Relaxed structures: LiZnN

In LiZnN, one Li atom in 16 was replaced by Mg, Hg or Pb. All runs used one cell of 48 atoms, in which the atoms and the lattice relaxed.

Mg substituting for Li in LiZnN (F-43m), 1 in 16, relaxed in PBE (VASP):
{"group": "I-43m", "cell": {"a": 9.933}, "sites": [["Li", "6b", 0, 0, 0.5], ["Li", "24g", 0.0014, 0.2502, 0.7498], ["Mg", "2a", 0, 0, 0], ["N", "8c", 0.1235, 0.1235, 0.1235], ["N", "24g", 0.124, 0.3743, 0.3743], ["Zn", "8c", 0.2496, 0.2496, 0.2496], ["Zn", "12d", 0, 0.25, 0.5], ["Zn", "12e", 0, 0, 0.2612]]}

Hg substituting for Li in LiZnN (F-43m), 1 in 16, relaxed in PBE (VASP):
{"group": "I-43m", "cell": {"a": 10.004}, "sites": [["Hg", "2a", 0, 0, 0], ["Li", "6b", 0, 0, 0.5], ["Li", "24g", 0.0094, 0.2514, 0.2514], ["N", "8c", 0.1391, 0.1391, 0.1391], ["N", "24g", 0.1234, 0.1234, 0.6241], ["Zn", "8c", 0.2401, 0.2401, 0.7599], ["Zn", "12d", 0, 0.25, 0.5], ["Zn", "12e", 0, 0, 0.263]]}
